Relaxed structures: MnFe4Co2Pd

The Mn and Co atoms of MnFe4Co2Pd were arranged in different patterns on the sites that they share. All patterns used one cell of 16 atoms with 6 of these sites, and the atoms and the lattice relaxed.

MnFe4Co2Pd (I4/mmm), spin-polarized, relaxed in r2SCAN:
{"group": "I4/mmm", "cell": {"a": 5.815, "c": 5.843}, "sites": [["Co", "4c", 0, 0.5, 0], ["Fe", "8f", 0.25, 0.25, 0.25], ["Mn", "2a", 0, 0, 0], ["Pd", "2b", 0, 0, 0.5]]}

MnFe4Co2Pd (P4/mmm), spin-polarized, relaxed in PBEsol:
{"group": "P4/mmm", "cell": {"a": 5.744, "c": 5.69}, "sites": [["Co", "1a", 0, 0, 0], ["Co", "1d", 0.5, 0.5, 0.5], ["Co", "2e", 0, 0.5, 0.5], ["Fe", "8r", 0.2499, 0.2499, 0.2508], ["Mn", "2f", 0, 0.5, 0], ["Pd", "1b", 0, 0, 0.5], ["Pd", "1c", 0.5, 0.5, 0]]}

MnFe4Co2Pd (P42/mmc), spin-polarized, relaxed in PBEsol:
{"group": "P4_2/mmc", "cell": {"a": 5.746, "c": 5.676}, "sites": [["Co", "2b", 0.5, 0.5, 0], ["Co", "2c", 0, 0.5, 0], ["Fe", "8n", 0.2505, 0.2505, 0.25], ["Mn", "2a", 0, 0, 0], ["Pd", "2d", 0, 0.5, 0.5]]}
